B6PSb5 (P3m1)

This crystal was derived from Ga6AsSb5 (P3m1; itself made from GaSb by substitution) by replacing Ga by B, then replacing As by P.

We optimised the atoms and lattice with plane-wave LDA in VASP, keeping the symmetry. We then ran the hybrid HSE06@PBE (GPAW) on the result. For comparison we relaxed it with the machine-learned potential PET-OMat-S.

Computing times, on virtual CPUs of a shared server
Method | k-points | One run
LDA (VASP) | 10×10×2 | not given
TPSS (VASP) | 10×10×2 | not given
HSE06@PBE (GPAW) | 6×6×1 | 3 min on 4 CPUs
PET-OMat-S | n/a | under 1 s on 1 CPU
One run is the wall time to compute the 12-atom cell from scratch, at fixed geometry with those k-points, plus any analysis of its bands, orbitals and charges, which differs between methods.

The formation energy's elemental references include orthorhombic P. The hardness isn't simulated, but is estimated as 0.151 times the shear modulus, by Teter's empirical rule. In tests on known covalent crystals, that was typically within 20% of the measured hardness, and at times 50% off. It leaves out the hardening of real samples by alloying, dopants and other defects.

The crystal is trigonal, P3m1 (No. 156), with a = 3.607 Å, c = 17.671 Å. Its sites are B 1a (0, 0, 0.9937), 1c (2/3, 1/3, 0.8213), 1b (1/3, 2/3, 0.6790), 1a (0, 0, 0.5071), 1c (2/3, 1/3, 0.3360), 1b (1/3, 2/3, 0.1648); P 1b (1/3, 2/3, 0.7881); Sb 1c (2/3, 1/3, 0.9497), 1a (0, 0, 0.6342), 1c (2/3, 1/3, 0.4631), 1b (1/3, 2/3, 0.2920), 1a (0, 0, 0.1209).

At 0 K, LDA finds no imaginary vibration at the zone centre. In LDA it is unstable against its elements.

Property | LDA | HSE06@PBE | PET-OMat-S
Band gap (eV) | 0.46 | 1.06 | n/a
Formation energy (eV/atom) | 0.325 | n/a | 0.330
Volume per atom (Å³) | 16.59 | n/a | 17.24
Bulk modulus (GPa) | 117 | n/a | 105
Vickers hardness estimate (GPa) | 14.1 | n/a | 12.8

In LDA the gap is indirect; the valence edge is mainly B p and Sb p.